Relaxed structures: Ca3In3Sn2

Films of Ca3In3Sn2 were cut with (001), (010) or (110) faces. Each has the bulk's composition, and bare surfaces. Indices refer to the conventional cell of the ordered crystal (Cmcm). The in-plane lattice was held at the bulk's, and all atoms relaxed.

Ca3In3Sn2 (Cmcm), relaxed in PBEsol:
{"group": "Cmcm", "cell": {"a": 4.684, "b": 11.613, "c": 16.268}, "sites": [["Ca", "4c", 0, 0.1644, 0.75], ["Ca", "8f", 0, 0.4374, 0.6127], ["In", "4c", 0, 0.1057, 0.25], ["In", "8f", 0, 0.1219, 0.5335], ["Sn", "8f", 0, 0.2735, 0.1154]]}

The (001) surface of Ca3In3Sn2 (Cmcm), 16.3 Å film, relaxed in r2SCAN:
16
Lattice="6.3138 0.01 0 -1.7597 4.3631 0 0 0 28.1793" pbc="T T F"
In 3.373 3.897 6.562
Ca -0.073 2.507 7.472
Sn 2.994 1.207 7.624
In 1.224 0.494 9.876
Ca 2.781 3.658 9.961
Sn 2.993 1.207 12.182
Ca -0.203 2.454 12.164
In 3.21 3.831 13.594
In 1.344 0.542 14.585
Ca 4.757 1.919 16.015
Sn 1.561 3.166 15.998
Ca 1.773 0.715 18.218
In 3.33 3.88 18.303
Sn 1.561 3.166 20.555
Ca 4.627 1.866 20.707
In 1.181 0.476 21.617

The (001) surface of Ca3In3Sn2 (Cmcm), 16.3 Å film, relaxed in PBEsol:
16
Lattice="6.2604 -0.0006 0 -1.7521 4.3443 0 0 0 28.1793" pbc="T T F"
In 3.398 3.896 6.732
Ca -0.05 2.505 7.581
Sn 2.971 1.198 7.707
In 1.184 0.478 9.934
Ca 2.738 3.63 10.043
Sn 2.96 1.194 12.208
Ca -0.195 2.447 12.219
In 3.185 3.81 13.577
In 1.323 0.534 14.603
Ca 4.703 1.897 15.96
Sn 1.548 3.15 15.972
Ca 1.771 0.714 18.136
In 3.324 3.866 18.245
Sn 1.538 3.146 20.472
Ca 4.559 1.839 20.598
In 1.111 0.448 21.447

The (010) surface of Ca3In3Sn2 (Cmcm), 11.6 Å film, relaxed in r2SCAN:
32
Lattice="16.5763 0 0 0 4.7046 0 0 0 23.1591" pbc="T T F"
In 8.643 0 6.904
In 16.221 0 6.904
Ca 1.873 2.352 6.989
Ca 6.415 2.352 6.989
Ca 12.432 0 7.3
In 4.144 0 7.428
Sn 10.151 2.352 7.858
Sn 14.713 2.352 7.858
Sn 1.947 0 9.466
Sn 6.342 0 9.466
In 12.432 2.352 9.773
In 0.314 2.352 10.093
Ca 4.144 2.352 10.136
In 7.974 2.352 10.093
Ca 10.24 0 10.442
Ca 14.624 0 10.442
Ca 1.952 0 12.717
Ca 6.336 0 12.717
Ca 12.432 2.352 13.023
In 8.602 2.352 13.066
In 16.263 2.352 13.066
In 4.144 2.352 13.386
Sn 10.235 0 13.694
Sn 14.63 0 13.694
Sn 1.863 2.352 15.301
Sn 6.425 2.352 15.301
In 12.432 0 15.731
Ca 4.144 0 15.859
Ca 10.161 2.352 16.17
Ca 14.703 2.352 16.17
In 0.355 0 16.255
In 7.933 0 16.255

The (010) surface of Ca3In3Sn2 (Cmcm), 11.6 Å film, relaxed in PBEsol:
32
Lattice="16.268 0 0 0 4.6843 0 0 0 23.1591" pbc="T T F"
In 8.497 0 7.046
In 15.905 0 7.046
Ca 1.808 2.342 6.957
Ca 6.326 2.342 6.957
In 4.067 0 7.31
Ca 12.201 0 7.468
Sn 9.986 2.342 8.03
Sn 14.416 2.342 8.03
Sn 1.925 0 9.376
Sn 6.209 0 9.376
Ca 4.067 2.342 10.02
In 12.201 2.342 9.976
In 0.375 2.342 10.122
In 7.759 2.342 10.122
Ca 10.009 0 10.559
Ca 14.393 0 10.559
Ca 1.875 0 12.6
Ca 6.259 0 12.6
In 8.509 2.342 13.037
In 15.893 2.342 13.037
Ca 12.201 2.342 13.139
In 4.067 2.342 13.183
Sn 10.059 0 13.783
Sn 14.343 0 13.783
Sn 1.852 2.342 15.129
Sn 6.282 2.342 15.129
Ca 4.067 0 15.691
In 12.201 0 15.85
In 0.363 0 16.113
In 7.771 0 16.113
Ca 9.942 2.342 16.202
Ca 14.46 2.342 16.202

The (110) surface of Ca3In3Sn2 (Cmcm), 8.7 Å film, relaxed in r2SCAN:
32
Lattice="16.5763 0 0 0 6.3138 0 0 0 20.77" pbc="T T F"
In 9.033 1.552 6.385
In 15.831 1.552 6.385
Ca 12.432 1.55 6.896
In 4.144 2.41 6.931
Sn 1.464 3.545 6.92
Sn 6.824 3.545 6.92
Ca 9.936 4.711 7.749
Ca 14.928 4.711 7.749
Ca 1.857 0.182 8.326
Ca 6.431 0.182 8.326
Sn 10.066 1.511 9.205
Sn 14.799 1.511 9.205
In 0.623 3.309 9.747
In 7.665 3.309 9.747
In 12.432 3.153 9.93
Ca 4.144 2.89 10.092
Ca 12.432 6.205 10.678
In 4.144 5.942 10.84
In 8.912 5.785 11.023
In 15.953 5.785 11.023
Sn 1.777 1.27 11.565
Sn 6.511 1.27 11.565
Ca 10.145 2.598 12.444
Ca 14.72 2.598 12.444
Ca 1.648 4.384 13.021
Ca 6.64 4.384 13.021
In 12.432 0.371 13.839
Sn 9.753 5.55 13.85
Sn 15.112 5.55 13.85
Ca 4.144 1.23 13.874
In 0.745 1.229 14.385
In 7.543 1.229 14.385

The (110) surface of Ca3In3Sn2 (Cmcm), 8.7 Å film, relaxed in PBEsol:
32
Lattice="16.268 0 0 0 6.2604 0 0 0 20.77" pbc="T T F"
In 8.859 1.459 6.391
In 15.543 1.459 6.391
Ca 12.201 1.494 6.913
Sn 1.388 3.541 6.881
Sn 6.746 3.541 6.881
In 4.067 2.481 7.013
Ca 9.786 4.65 7.793
Ca 14.616 4.65 7.793
Ca 1.799 0.168 8.398
Ca 6.335 0.168 8.398
Sn 9.821 1.513 9.203
Sn 14.581 1.513 9.203
In 0.688 3.337 9.745
In 7.446 3.337 9.745
In 12.201 3.168 9.882
Ca 4.067 2.83 10.14
Ca 12.201 6.188 10.63
In 4.067 5.849 10.888
In 8.822 5.68 11.025
In 15.58 5.68 11.025
Sn 1.687 1.244 11.567
Sn 6.447 1.244 11.567
Ca 9.933 2.589 12.372
Ca 14.469 2.589 12.372
Ca 1.652 4.367 12.977
Ca 6.482 4.367 12.977
In 12.201 0.276 13.757
Ca 4.067 1.263 13.857
Sn 9.522 5.476 13.889
Sn 14.88 5.476 13.889
In 0.725 1.298 14.379
In 7.409 1.298 14.379
